Relaxed structures: HfO2

Films of HfO2 with (010) faces were cut to different thicknesses. Each has the bulk's composition, and bare surfaces. The in-plane lattice was held at the bulk's, and all atoms relaxed.

The (010) surface of HfO2 (P21/c), 7.8 Å film, relaxed in PBEsol (GPAW):
18
Lattice="5.2653 -0.0021 0 -0.8515 5.0327 0 0 0 20.3247" pbc="T T F"
Hf 3.642 3.577 6.784
O 0.119 4.457 6.804
O 2.223 2.318 7.53
O 4.727 2.267 7.765
O 2.738 4.767 7.99
Hf 0.925 3.617 8.537
Hf 3.414 1.443 9.165
O 1.633 0.368 9.609
O -0.426 2.839 10.144
O 2.207 2.838 10.18
O 4.265 0.367 10.716
Hf 0.781 1.444 11.16
Hf 3.558 3.616 11.787
O 0.105 4.768 12.334
O 2.094 2.268 12.559
O 4.856 2.317 12.795
Hf 1.009 3.578 13.54
O 2.752 4.456 13.52
